Relaxed structures from a DFT study of Pd on C's site in C (Fd-3m)

They can include metastable forms and reference structures, such as a clean host or a free molecule. Learned potentials proposed many of the starting structures, and made any amorphous part.

A periodic cell (C127Pd, charge +2), relaxed in HSE06:
128
Lattice="7.1195 -7.1195 0 7.1195 0 7.1195 0 -7.1195 7.1195" pbc="T T T"
C 4.869 -3.979 1.344
C 3.139 -2.247 1.345
C 6.503 -5.604 1.515
C 1.503 -0.605 1.494
C 3.993 -4.891 2.229
C 2.226 -3.123 2.229
C 7.578 -8.488 2.258
C 5.751 -6.666 2.26
C 6.681 -7.562 3.128
C 4.869 -5.776 3.142
C 8.454 -5.789 3.127
C 3.114 -4.004 3.115
C 6.662 -3.978 3.141
C 1.34 -2.249 3.139
C 4.895 -2.224 3.114
C 3.139 -0.453 3.138
C 7.565 -10.235 4.005
C 5.784 -8.454 4.008
C 9.346 -8.458 4.013
C 4.003 -6.676 4.006
C 7.564 -6.675 4.014
C 2.227 -4.89 3.996
C 5.779 -4.892 4.016
C 4.003 -3.115 4.005
C 6.678 -9.343 4.895
C 4.897 -7.563 4.896
C 8.456 -7.566 4.9
C 3.138 -5.776 4.873
C 6.675 -5.784 4.9
C 10.234 -5.785 4.896
C 1.341 -3.982 4.872
C 4.895 -4.005 4.896
C 8.456 -4.006 4.896
C 6.662 -2.25 4.868
C 3.114 -2.225 4.894
C 4.87 -0.452 4.869
C 7.576 -11.981 5.752
C 5.785 -10.231 5.784
C 9.346 -10.225 5.78
C 4.008 -8.455 5.783
C 7.563 -8.453 5.787
C 11.113 -8.457 5.781
C 2.256 -6.668 5.755
C 5.785 -6.675 5.787
C 9.342 -6.674 5.785
C 4.013 -4.891 5.781
C 7.565 -4.896 5.786
C 5.78 -3.126 5.782
C 1.501 -5.624 6.516
C 6.503 -0.625 6.496
C 6.681 -11.111 6.678
C 4.897 -9.343 6.675
C 8.457 -9.34 6.674
C 3.13 -7.561 6.677
C 6.677 -7.563 6.675
C 10.23 -7.565 6.673
C 4.9 -5.784 6.674
C 8.455 -5.785 6.675
C 12.001 -5.788 6.678
C 3.138 -3.982 6.665
C 6.675 -4.01 6.674
C 10.234 -4.006 6.675
C 4.869 -2.251 6.665
C 8.454 -2.237 6.679
Pd 7.538 -13.794 7.564
C 5.753 -11.981 7.571
C 9.375 -11.985 7.56
C 4.003 -10.233 7.562
C 7.564 -10.225 7.565
C 11.122 -10.235 7.567
C 2.257 -8.483 7.57
C 5.786 -8.453 7.564
C 9.342 -8.453 7.565
C 12.872 -8.489 7.558
C 4.014 -6.675 7.565
C 7.564 -6.674 7.564
C 11.115 -6.674 7.564
C 5.786 -4.896 7.565
C 9.342 -4.895 7.564
C 7.564 -3.123 7.565
C 8.454 -11.11 8.451
C 6.675 -9.339 8.456
C 10.235 -9.342 8.453
C 4.901 -7.565 8.455
C 8.455 -7.563 8.453
C 12.002 -7.56 8.45
C 3.13 -5.787 8.451
C 6.677 -5.785 8.454
C 10.23 -5.783 8.455
C 4.897 -4.006 8.453
C 8.456 -4.01 8.456
C 6.681 -2.238 8.452
C 11.127 -12.013 9.346
C 5.779 -10.223 9.347
C 9.345 -10.23 9.345
C 12.903 -10.237 9.345
C 4.013 -8.457 9.348
C 7.565 -8.452 9.342
C 11.121 -8.454 9.345
C 5.786 -6.674 9.343
C 9.342 -6.675 9.343
C 7.563 -4.896 9.344
C 9.377 -13.801 9.374
C 7.563 -11.981 9.376
C 10.236 -11.124 10.234
C 8.455 -9.342 10.233
C 12.017 -9.343 10.233
C 6.675 -7.565 10.229
C 10.234 -7.562 10.233
C 4.897 -5.785 10.233
C 8.457 -5.784 10.23
C 6.677 -4.005 10.233
C 11.122 -13.792 11.123
C 9.345 -12.014 11.127
C 12.904 -12.014 11.122
C 7.569 -10.234 11.124
C 11.124 -10.233 11.123
C 5.779 -8.457 11.113
C 9.345 -8.455 11.12
C 7.564 -6.675 11.115
C 12.018 -11.123 12.013
C 10.235 -9.344 12.015
C 8.454 -7.561 12.001
C 6.681 -5.788 12.002
C 12.872 -13.802 12.871
C 11.122 -12.012 12.902
C 9.345 -10.237 12.904
C 7.563 -8.486 12.872

A periodic cell (C127Pd, charge +1, net moment 1 μB), relaxed in HSE06:
128
Lattice="7.1195 -7.1195 0 7.1195 0 7.1195 0 -7.1195 7.1195" pbc="T T T"
C 4.878 -3.986 1.337
C 3.141 -2.255 1.344
C 6.528 -5.644 1.476
C 1.493 -0.667 1.56
C 4 -4.894 2.226
C 2.226 -3.129 2.232
C 7.573 -8.514 2.285
C 5.76 -6.669 2.253
C 6.677 -7.57 3.132
C 4.878 -5.783 3.134
C 8.452 -5.792 3.13
C 3.118 -4.007 3.112
C 6.669 -3.985 3.135
C 4.898 -2.225 3.115
C 3.142 -0.452 3.146
C 1.334 -2.262 3.153
C 7.563 -10.234 4.005
C 5.778 -8.455 4.011
C 9.346 -8.461 4.019
C 4.006 -6.674 4
C 7.561 -6.677 4.015
C 2.226 -4.887 3.99
C 5.782 -4.894 4.012
C 4.006 -3.115 4.005
C 6.673 -9.343 4.896
C 4.891 -7.563 4.898
C 8.455 -7.566 4.902
C 3.142 -5.777 4.864
C 6.673 -5.785 4.901
C 10.234 -5.786 4.898
C 1.334 -3.967 4.857
C 4.898 -4.004 4.894
C 8.454 -4.007 4.898
C 3.118 -2.222 4.897
C 6.669 -2.244 4.874
C 4.878 -0.446 4.876
C 7.573 -11.954 5.724
C 2.251 -6.651 5.738
C 5.778 -10.228 5.784
C 9.346 -10.22 5.777
C 3.996 -8.452 5.787
C 7.56 -8.452 5.787
C 11.119 -8.455 5.784
C 5.781 -6.675 5.787
C 9.342 -6.675 5.788
C 4.013 -4.889 5.779
C 7.562 -4.897 5.788
C 5.782 -3.122 5.784
C 1.493 -5.562 6.45
C 6.528 -0.585 6.533
C 6.677 -11.108 6.669
C 4.891 -9.341 6.676
C 8.455 -9.337 6.673
C 3.113 -7.556 6.682
C 6.673 -7.563 6.676
C 10.233 -7.564 6.675
C 4.895 -5.784 6.674
C 8.454 -5.786 6.676
C 12.008 -5.787 6.676
C 3.141 -3.975 6.666
C 6.673 -4.01 6.676
C 10.234 -4.007 6.676
C 4.878 -2.243 6.673
C 8.452 -2.239 6.682
C 9.369 -11.97 7.542
Pd 7.669 -13.794 7.565
C 5.76 -11.988 7.569
C 4.006 -10.238 7.565
C 7.561 -10.225 7.561
C 11.125 -10.23 7.564
C 2.25 -8.498 7.587
C 5.781 -8.452 7.564
C 9.342 -8.452 7.564
C 12.88 -8.48 7.56
C 4.003 -6.674 7.564
C 7.561 -6.674 7.564
C 11.12 -6.674 7.564
C 5.781 -4.897 7.565
C 9.342 -4.897 7.565
C 7.561 -3.124 7.568
C 8.452 -11.11 8.447
C 3.113 -5.792 8.447
C 6.673 -9.339 8.453
C 10.234 -9.341 8.453
C 4.895 -7.565 8.455
C 8.454 -7.563 8.453
C 12.008 -7.562 8.453
C 6.673 -5.785 8.453
C 10.233 -5.785 8.454
C 4.891 -4.008 8.453
C 8.455 -4.011 8.456
C 6.677 -2.24 8.46
C 11.116 -12.016 9.342
C 5.782 -10.227 9.345
C 9.342 -10.23 9.343
C 12.897 -10.24 9.345
C 7.562 -8.451 9.341
C 11.121 -8.454 9.345
C 5.781 -6.674 9.342
C 9.342 -6.674 9.341
C 7.56 -4.896 9.342
C 9.371 -13.817 9.391
C 7.559 -11.989 9.37
C 4.013 -8.46 9.35
C 10.23 -11.125 10.233
C 8.454 -9.341 10.231
C 12.012 -9.345 10.235
C 6.673 -7.563 10.229
C 10.234 -7.563 10.231
C 4.891 -5.785 10.231
C 8.455 -5.783 10.227
C 6.673 -4.006 10.233
C 11.125 -13.794 11.129
C 9.342 -12.015 11.128
C 12.898 -12.013 11.118
C 7.567 -10.234 11.124
C 11.119 -10.234 11.124
C 5.782 -8.455 11.117
C 9.342 -8.453 11.12
C 7.561 -6.671 11.114
C 12.012 -11.123 12.013
C 10.23 -9.343 12.015
C 8.452 -7.557 11.999
C 6.677 -5.779 11.997
C 12.879 -13.799 12.876
C 11.121 -12.014 12.904
C 9.342 -10.238 12.905
C 7.559 -8.479 12.879

A periodic cell (C127Pd), relaxed in HSE06:
128
Lattice="7.1195 -7.1195 0 7.1195 0 7.1195 0 -7.1195 7.1195" pbc="T T T"
C 4.889 -3.995 1.331
C 3.14 -2.259 1.344
C 6.566 -5.687 1.438
C 1.461 -0.71 1.609
C 5.772 -6.672 2.244
C 4.007 -4.897 2.223
C 2.225 -3.134 2.236
C 7.568 -8.54 2.314
C 6.673 -7.578 3.137
C 4.889 -5.789 3.125
C 8.451 -5.796 3.133
C 3.122 -4.01 3.109
C 6.674 -3.991 3.129
C 4.9 -2.226 3.116
C 1.327 -2.275 3.166
C 3.142 -0.453 3.153
C 7.561 -10.234 4.005
C 5.772 -8.455 4.016
C 9.345 -8.465 4.026
C 4.009 -6.671 3.994
C 7.558 -6.681 4.017
C 2.226 -4.884 3.984
C 5.785 -4.895 4.009
C 4.007 -3.115 4.005
C 1.327 -3.954 4.843
C 6.669 -9.342 4.897
C 4.885 -7.563 4.901
C 8.454 -7.567 4.905
C 3.143 -5.776 4.857
C 6.672 -5.787 4.901
C 10.235 -5.786 4.9
C 4.9 -4.003 4.894
C 8.453 -4.008 4.899
C 3.122 -2.219 4.901
C 6.675 -2.238 4.88
C 4.889 -0.44 4.885
C 7.568 -11.927 5.695
C 2.241 -6.631 5.722
C 5.772 -10.225 5.784
C 9.345 -10.215 5.774
C 7.558 -8.452 5.788
C 11.126 -8.451 5.787
C 3.985 -8.449 5.791
C 5.776 -6.675 5.788
C 9.342 -6.675 5.789
C 4.011 -4.887 5.776
C 7.56 -4.897 5.788
C 5.785 -3.118 5.785
C 1.461 -5.519 6.401
C 6.566 -0.542 6.572
C 6.674 -11.105 6.661
C 4.885 -9.339 6.676
C 8.454 -9.336 6.672
C 3.095 -7.551 6.686
C 6.669 -7.563 6.676
C 10.236 -7.563 6.676
C 4.888 -5.784 6.674
C 8.453 -5.786 6.677
C 12.015 -5.786 6.676
C 3.14 -3.97 6.665
C 6.671 -4.01 6.678
C 10.234 -4.008 6.677
C 4.889 -2.234 6.678
C 8.45 -2.239 6.686
C 9.358 -11.957 7.521
Pd 7.807 -13.794 7.565
C 5.774 -11.999 7.567
C 4.008 -10.243 7.568
C 7.558 -10.224 7.558
C 11.128 -10.225 7.561
C 2.238 -8.511 7.608
C 5.776 -8.451 7.564
C 9.342 -8.451 7.564
C 12.894 -8.47 7.562
C 3.991 -6.674 7.564
C 7.559 -6.674 7.565
C 11.125 -6.675 7.565
C 5.776 -4.898 7.565
C 9.342 -4.898 7.565
C 7.558 -3.125 7.571
C 8.45 -11.11 8.443
C 3.095 -5.797 8.443
C 6.672 -9.339 8.451
C 10.234 -9.34 8.452
C 4.888 -7.565 8.455
C 8.453 -7.563 8.452
C 12.016 -7.563 8.454
C 6.669 -5.785 8.453
C 10.236 -5.786 8.453
C 4.885 -4.01 8.453
C 8.454 -4.013 8.457
C 6.674 -2.243 8.468
C 11.104 -12.02 9.338
C 5.785 -10.23 9.344
C 9.338 -10.23 9.34
C 12.892 -10.243 9.345
C 7.56 -8.451 9.341
C 11.122 -8.453 9.343
C 5.776 -6.674 9.341
C 9.342 -6.674 9.34
C 7.558 -4.897 9.341
C 9.36 -13.837 9.407
C 7.559 -11.998 9.363
C 4.011 -8.462 9.353
C 10.224 -11.126 10.233
C 8.453 -9.341 10.23
C 12.008 -9.346 10.236
C 6.671 -7.561 10.228
C 10.235 -7.563 10.229
C 4.885 -5.785 10.229
C 8.454 -5.782 10.224
C 6.669 -4.006 10.231
C 11.129 -13.797 11.134
C 9.339 -12.018 11.13
C 12.892 -12.013 11.113
C 7.566 -10.234 11.124
C 11.113 -10.234 11.124
C 5.785 -8.453 11.12
C 9.339 -8.451 11.119
C 7.558 -6.668 11.112
C 12.008 -11.122 12.012
C 10.224 -9.342 12.016
C 8.451 -7.553 11.997
C 6.674 -5.77 11.992
C 12.892 -13.796 12.885
C 11.123 -12.015 12.906
C 9.338 -10.238 12.908
C 7.559 -8.47 12.886

A periodic cell (C127Pd, charge -1, net moment 3 μB), relaxed in HSE06:
128
Lattice="7.1195 -7.1195 0 7.1195 0 7.1195 0 -7.1195 7.1195" pbc="T T T"
C 4.869 -3.978 1.328
C 3.141 -2.25 1.328
C 6.488 -5.599 1.519
C 1.519 -0.628 1.516
C 3.995 -4.892 2.225
C 2.226 -3.123 2.225
C 7.588 -8.489 2.257
C 5.749 -6.653 2.257
C 6.679 -7.562 3.116
C 4.869 -5.79 3.139
C 8.454 -5.787 3.117
C 3.113 -4.007 3.111
C 6.68 -3.979 3.138
C 1.33 -2.25 3.138
C 4.897 -2.223 3.11
C 3.141 -0.44 3.137
C 7.57 -10.235 4.002
C 5.787 -8.453 4.003
C 9.345 -8.457 4.01
C 4.003 -6.672 4.002
C 7.564 -6.675 4.005
C 2.226 -4.892 3.994
C 5.781 -4.893 4.011
C 4.004 -3.115 4.002
C 6.677 -9.344 4.893
C 4.897 -7.565 4.892
C 8.455 -7.564 4.895
C 3.141 -5.79 4.867
C 6.676 -5.785 4.895
C 10.235 -5.785 4.893
C 1.33 -3.98 4.867
C 4.897 -4.007 4.894
C 8.457 -4.006 4.893
C 6.68 -2.251 4.867
C 3.113 -2.223 4.894
C 4.869 -0.44 4.866
C 7.588 -11.98 5.748
C 2.259 -6.652 5.748
C 5.787 -10.234 5.784
C 9.345 -10.227 5.779
C 4.006 -8.453 5.784
C 7.564 -8.454 5.783
C 11.115 -8.457 5.779
C 5.785 -6.675 5.783
C 9.343 -6.674 5.783
C 4.012 -4.893 5.78
C 7.564 -4.896 5.783
C 5.781 -3.124 5.78
C 1.519 -5.602 6.489
C 6.488 -0.631 6.486
C 6.679 -11.121 6.675
C 4.897 -9.345 6.672
C 8.455 -9.342 6.673
C 3.122 -7.563 6.674
C 6.676 -7.564 6.672
C 10.232 -7.565 6.672
C 4.899 -5.785 6.672
C 8.455 -5.785 6.672
C 12.011 -5.787 6.675
C 3.141 -3.98 6.677
C 6.676 -4.008 6.672
C 10.235 -4.005 6.672
C 4.869 -2.252 6.677
C 8.454 -2.23 6.675
C 9.379 -11.98 7.54
C 12.868 -8.489 7.541
Pd 7.565 -13.794 7.562
C 5.749 -11.98 7.583
C 4.003 -10.235 7.565
C 7.564 -10.232 7.562
C 11.123 -10.234 7.559
C 2.259 -8.489 7.584
C 5.785 -8.454 7.562
C 9.343 -8.454 7.563
C 4.007 -6.675 7.562
C 7.564 -6.675 7.562
C 11.121 -6.675 7.562
C 5.785 -4.896 7.562
C 9.343 -4.896 7.562
C 7.564 -3.117 7.562
C 8.454 -11.12 8.45
C 12.011 -7.562 8.45
C 3.122 -5.787 8.45
C 6.679 -2.229 8.45
C 6.676 -9.342 8.452
C 10.235 -9.344 8.452
C 4.899 -7.565 8.452
C 8.455 -7.565 8.452
C 6.676 -5.785 8.452
C 10.232 -5.785 8.452
C 4.897 -4.005 8.452
C 8.455 -4.008 8.452
C 11.126 -12.016 9.341
C 5.781 -10.226 9.345
C 9.342 -10.234 9.34
C 12.906 -10.235 9.341
C 4.012 -8.457 9.345
C 7.564 -8.454 9.341
C 11.123 -8.453 9.34
C 5.785 -6.675 9.341
C 9.343 -6.675 9.341
C 7.564 -4.896 9.341
C 9.379 -13.817 9.377
C 7.544 -11.98 9.377
C 10.235 -11.125 10.231
C 8.457 -9.344 10.232
C 12.017 -9.343 10.231
C 6.676 -7.565 10.229
C 10.235 -7.565 10.232
C 4.897 -5.785 10.232
C 8.455 -5.785 10.229
C 6.677 -4.005 10.232
C 11.123 -13.797 11.122
C 9.342 -12.016 11.122
C 12.906 -12.016 11.121
C 7.563 -10.235 11.122
C 11.124 -10.235 11.122
C 5.781 -8.457 11.113
C 9.342 -8.453 11.121
C 7.564 -6.675 11.12
C 12.017 -11.126 12.013
C 10.235 -9.344 12.013
C 8.454 -7.562 12.007
C 6.679 -5.788 12.008
C 12.868 -13.816 12.867
C 11.123 -12.016 12.904
C 9.342 -10.235 12.904
C 7.544 -8.489 12.867

A periodic cell (C127Pd, charge -2, net moment 2 μB), relaxed in HSE06:
128
Lattice="7.1195 -7.1195 0 7.1195 0 7.1195 0 -7.1195 7.1195" pbc="T T T"
C 4.878 -3.986 1.324
C 3.14 -2.255 1.328
C 6.515 -5.634 1.487
C 1.511 -0.683 1.574
C 5.761 -6.654 2.248
C 4 -4.895 2.223
C 2.224 -3.127 2.228
C 7.585 -8.507 2.276
C 6.677 -7.568 3.119
C 4.877 -5.794 3.132
C 8.453 -5.79 3.119
C 3.115 -4.009 3.108
C 6.682 -3.984 3.133
C 4.897 -2.223 3.111
C 3.141 -0.44 3.144
C 1.322 -2.262 3.15
C 7.569 -10.234 4.002
C 5.783 -8.453 4.007
C 9.344 -8.46 4.014
C 4.007 -6.669 3.997
C 7.561 -6.677 4.005
C 2.225 -4.889 3.99
C 5.781 -4.894 4.008
C 4.003 -3.115 4.003
C 6.674 -9.344 4.893
C 4.892 -7.564 4.894
C 8.454 -7.565 4.897
C 3.141 -5.79 4.861
C 6.674 -5.786 4.895
C 10.236 -5.786 4.895
C 1.322 -3.968 4.855
C 4.898 -4.007 4.894
C 8.456 -4.006 4.893
C 3.115 -2.221 4.897
C 6.682 -2.246 4.872
C 4.877 -0.436 4.873
C 7.585 -11.962 5.729
C 2.247 -6.638 5.739
C 5.783 -10.231 5.785
C 9.344 -10.223 5.777
C 7.561 -8.453 5.784
C 11.12 -8.455 5.782
C 3.997 -8.45 5.787
C 5.781 -6.674 5.784
C 9.343 -6.675 5.784
C 4.009 -4.891 5.778
C 7.562 -4.896 5.784
C 5.782 -3.12 5.781
C 1.511 -5.547 6.431
C 6.515 -0.596 6.519
C 6.677 -11.119 6.669
C 4.892 -9.343 6.672
C 8.454 -9.34 6.672
C 3.105 -7.559 6.677
C 6.672 -7.564 6.673
C 10.235 -7.564 6.673
C 4.892 -5.785 6.672
C 8.455 -5.785 6.672
C 12.018 -5.788 6.675
C 3.141 -3.975 6.677
C 6.674 -4.007 6.673
C 10.236 -4.007 6.673
C 4.877 -2.244 6.681
C 8.453 -2.23 6.677
C 9.367 -11.973 7.526
C 12.881 -8.479 7.542
Pd 7.687 -13.794 7.562
C 5.761 -11.991 7.583
C 4.007 -10.24 7.567
C 7.562 -10.232 7.56
C 11.126 -10.229 7.557
C 2.247 -8.496 7.598
C 5.781 -8.453 7.563
C 9.342 -8.453 7.562
C 3.995 -6.675 7.562
C 7.561 -6.675 7.562
C 11.125 -6.675 7.562
C 5.78 -4.896 7.562
C 9.342 -4.897 7.563
C 7.561 -3.117 7.564
C 8.453 -11.119 8.447
C 12.017 -7.562 8.449
C 3.105 -5.79 8.447
C 6.674 -9.343 8.451
C 10.237 -9.343 8.451
C 4.892 -7.565 8.452
C 8.455 -7.564 8.452
C 6.672 -5.785 8.452
C 10.235 -5.786 8.451
C 4.892 -4.006 8.452
C 8.454 -4.009 8.453
C 6.677 -2.23 8.456
C 11.116 -12.02 9.337
C 5.782 -10.229 9.344
C 9.34 -10.233 9.338
C 12.902 -10.238 9.34
C 4.009 -8.459 9.346
C 7.562 -8.454 9.341
C 11.125 -8.451 9.339
C 5.78 -6.676 9.34
C 9.342 -6.674 9.34
C 7.561 -4.896 9.34
C 9.367 -13.83 9.385
C 7.543 -11.989 9.368
C 10.231 -11.126 10.23
C 8.455 -9.344 10.231
C 12.015 -9.344 10.232
C 6.674 -7.564 10.229
C 10.237 -7.563 10.23
C 4.892 -5.785 10.23
C 8.454 -5.784 10.227
C 6.674 -4.006 10.231
C 11.126 -13.8 11.128
C 9.34 -12.019 11.124
C 12.902 -12.017 11.118
C 7.563 -10.235 11.122
C 11.121 -10.235 11.122
C 5.781 -8.456 11.116
C 9.34 -8.45 11.12
C 7.562 -6.673 11.119
C 12.014 -11.125 12.012
C 10.231 -9.343 12.013
C 8.453 -7.56 12.006
C 6.677 -5.781 12.006
C 12.881 -13.815 12.876
C 11.125 -12.018 12.905
C 9.34 -10.236 12.906
C 7.543 -8.48 12.876

A periodic cell (C127Pd, charge -4), relaxed in HSE06:
128
Lattice="7.1195 -7.1195 0 7.1195 0 7.1195 0 -7.1195 7.1195" pbc="T T T"
C 4.869 -3.98 1.321
C 3.139 -2.25 1.319
C 6.472 -5.595 1.525
C 1.54 -0.659 1.548
C 7.593 -8.476 2.244
C 5.759 -6.643 2.244
C 3.996 -4.894 2.224
C 2.223 -3.12 2.224
C 6.68 -7.56 3.104
C 4.868 -5.798 3.138
C 8.455 -5.784 3.11
C 3.11 -4.009 3.109
C 6.687 -3.981 3.135
C 1.323 -2.252 3.139
C 4.897 -2.221 3.109
C 3.14 -0.431 3.137
C 7.577 -10.234 4.002
C 9.343 -8.456 4.008
C 5.79 -8.45 4.001
C 4.003 -6.67 3.999
C 7.564 -6.673 3.997
C 2.223 -4.894 3.997
C 5.78 -4.893 4.007
C 4.002 -3.115 4.003
C 6.677 -9.346 4.891
C 4.896 -7.566 4.89
C 8.453 -7.563 4.893
C 3.14 -5.799 4.867
C 6.676 -5.786 4.892
C 10.238 -5.785 4.892
C 1.323 -3.978 4.866
C 4.897 -4.009 4.896
C 8.459 -4.003 4.89
C 3.11 -2.221 4.896
C 6.687 -2.249 4.87
C 4.868 -0.433 4.867
C 7.594 -11.993 5.76
C 5.791 -10.236 5.787
C 9.343 -10.229 5.781
C 7.564 -8.454 5.783
C 11.115 -8.456 5.781
C 4.005 -8.449 5.788
C 5.783 -6.674 5.782
C 9.343 -6.675 5.782
C 2.246 -6.643 5.756
C 4.007 -4.894 5.781
C 7.565 -4.895 5.781
C 5.78 -3.12 5.78
C 1.54 -5.572 6.456
C 6.473 -0.634 6.481
C 6.679 -11.133 6.677
C 4.896 -9.347 6.671
C 8.453 -9.344 6.674
C 3.111 -7.564 6.673
C 6.674 -7.565 6.672
C 10.233 -7.564 6.673
C 4.894 -5.786 6.673
C 8.456 -5.783 6.67
C 12.019 -5.787 6.675
C 3.14 -3.98 6.686
C 6.676 -4.005 6.673
C 10.239 -4.005 6.672
C 4.87 -2.25 6.684
C 8.456 -2.223 6.672
C 9.367 -11.988 7.53
C 12.878 -8.476 7.529
Pd 7.608 -13.793 7.563
C 5.758 -11.993 7.595
C 4.003 -10.238 7.566
C 7.564 -10.239 7.564
C 11.123 -10.231 7.558
C 2.248 -8.481 7.594
C 5.783 -8.455 7.563
C 9.343 -8.455 7.562
C 3.998 -6.675 7.562
C 7.563 -6.675 7.562
C 11.126 -6.675 7.562
C 5.783 -4.894 7.561
C 9.343 -4.895 7.562
C 7.564 -3.11 7.561
C 12.019 -7.562 8.449
C 6.679 -2.217 8.447
C 8.456 -11.127 8.453
C 6.676 -9.345 8.452
C 10.238 -9.344 8.452
C 4.895 -7.564 8.452
C 8.456 -7.567 8.454
C 3.111 -5.785 8.451
C 6.674 -5.784 8.453
C 10.233 -5.786 8.451
C 4.895 -4.003 8.454
C 8.453 -4.006 8.45
C 11.124 -12.02 9.336
C 5.78 -10.229 9.344
C 9.339 -10.236 9.336
C 12.91 -10.233 9.337
C 4.007 -8.455 9.343
C 7.565 -8.455 9.343
C 11.127 -8.448 9.336
C 5.783 -6.676 9.343
C 9.343 -6.675 9.342
C 7.564 -4.896 9.342
C 9.365 -13.826 9.367
C 7.53 -11.991 9.366
C 10.236 -11.125 10.231
C 8.459 -9.346 10.234
C 12.018 -9.343 10.23
C 6.676 -7.564 10.232
C 10.238 -7.564 10.232
C 4.896 -5.784 10.234
C 8.453 -5.787 10.231
C 6.677 -4.004 10.233
C 11.123 -13.8 11.125
C 9.339 -12.021 11.12
C 12.91 -12.019 11.124
C 7.569 -10.235 11.122
C 11.126 -10.234 11.122
C 5.78 -8.456 11.117
C 9.339 -8.448 11.124
C 7.564 -6.676 11.127
C 12.018 -11.126 12.013
C 10.236 -9.344 12.013
C 8.455 -7.565 12.014
C 6.679 -5.79 12.021
C 12.879 -13.826 12.881
C 11.127 -12.02 12.908
C 9.339 -10.233 12.908
C 7.529 -8.478 12.878

A periodic cell (C127Pd, charge -3, net moment 1 μB), relaxed in HSE06:
128
Lattice="7.1195 -7.1195 0 7.1195 0 7.1195 0 -7.1195 7.1195" pbc="T T T"
C 4.87 -3.983 1.321
C 3.144 -2.254 1.321
C 6.478 -5.633 1.491
C 1.551 -0.666 1.558
C 5.75 -6.652 2.246
C 3.995 -4.893 2.225
C 2.224 -3.121 2.225
C 7.596 -8.482 2.251
C 6.68 -7.563 3.107
C 4.869 -5.797 3.136
C 8.454 -5.79 3.109
C 3.11 -4.008 3.109
C 6.68 -3.988 3.13
C 1.322 -2.254 3.141
C 4.897 -2.222 3.11
C 3.145 -0.434 3.143
C 7.574 -10.234 4.003
C 5.79 -8.452 4
C 9.344 -8.457 4.008
C 4.008 -6.672 3.997
C 7.563 -6.676 3.999
C 2.224 -4.892 3.996
C 5.778 -4.895 4.007
C 4.002 -3.115 4.002
C 6.677 -9.345 4.893
C 4.897 -7.568 4.891
C 8.454 -7.564 4.893
C 3.146 -5.796 4.862
C 6.675 -5.785 4.891
C 10.233 -5.786 4.891
C 1.322 -3.976 4.863
C 4.897 -4.008 4.894
C 8.454 -4.004 4.891
C 3.109 -2.222 4.895
C 6.68 -2.242 4.876
C 4.869 -0.433 4.869
C 2.26 -6.641 5.749
C 7.596 -11.987 5.754
C 5.79 -10.237 5.785
C 9.344 -10.228 5.779
C 4.005 -8.451 5.787
C 7.564 -8.454 5.784
C 11.114 -8.457 5.78
C 5.784 -6.674 5.781
C 9.34 -6.675 5.783
C 4.011 -4.893 5.78
C 7.561 -4.894 5.782
C 5.778 -3.119 5.782
C 1.551 -5.564 6.446
C 6.479 -0.598 6.514
C 6.68 -11.132 6.674
C 4.898 -9.346 6.67
C 8.454 -9.344 6.673
C 3.117 -7.564 6.673
C 6.673 -7.566 6.671
C 10.231 -7.565 6.672
C 4.898 -5.786 6.673
C 8.453 -5.783 6.671
C 12.008 -5.786 6.673
C 3.144 -3.976 6.683
C 6.675 -4.003 6.673
C 10.233 -4.003 6.673
C 4.87 -2.247 6.684
C 8.454 -2.22 6.678
C 9.379 -11.983 7.527
C 12.87 -8.476 7.538
Pd 7.64 -13.795 7.563
C 5.751 -11.993 7.586
C 4.007 -10.24 7.565
C 7.564 -10.24 7.561
C 11.127 -10.229 7.56
C 2.259 -8.486 7.596
C 5.784 -8.456 7.564
C 9.34 -8.455 7.562
C 4.002 -6.674 7.562
C 7.561 -6.675 7.562
C 11.119 -6.675 7.562
C 5.784 -4.894 7.561
C 9.34 -4.895 7.562
C 7.563 -3.11 7.563
C 8.454 -11.13 8.446
C 6.675 -9.347 8.451
C 10.233 -9.346 8.452
C 4.897 -7.564 8.451
C 8.454 -7.566 8.453
C 12.008 -7.564 8.451
C 3.117 -5.785 8.452
C 6.673 -5.784 8.453
C 10.231 -5.785 8.453
C 4.898 -4.003 8.454
C 8.454 -4.006 8.452
C 6.679 -2.218 8.451
C 11.125 -12.018 9.338
C 5.778 -10.231 9.343
C 9.337 -10.238 9.337
C 12.909 -10.232 9.34
C 4.01 -8.456 9.344
C 7.561 -8.456 9.342
C 11.119 -8.452 9.34
C 5.784 -6.676 9.342
C 9.34 -6.675 9.342
C 7.564 -4.896 9.341
C 9.378 -13.828 9.375
C 7.534 -12 9.358
C 10.232 -11.126 10.23
C 8.455 -9.346 10.233
C 12.015 -9.343 10.231
C 6.675 -7.564 10.233
C 10.233 -7.564 10.234
C 4.898 -5.783 10.233
C 8.454 -5.786 10.231
C 6.678 -4.005 10.232
C 11.127 -13.797 11.127
C 9.337 -12.019 11.119
C 12.909 -12.017 11.124
C 7.559 -10.234 11.122
C 11.122 -10.235 11.122
C 5.779 -8.455 11.118
C 9.336 -8.45 11.125
C 7.563 -6.674 11.126
C 12.016 -11.126 12.013
C 10.233 -9.343 12.012
C 8.454 -7.559 12.016
C 6.68 -5.786 12.018
C 12.87 -13.817 12.878
C 11.118 -12.017 12.904
C 9.337 -10.231 12.906
C 7.534 -8.469 12.886
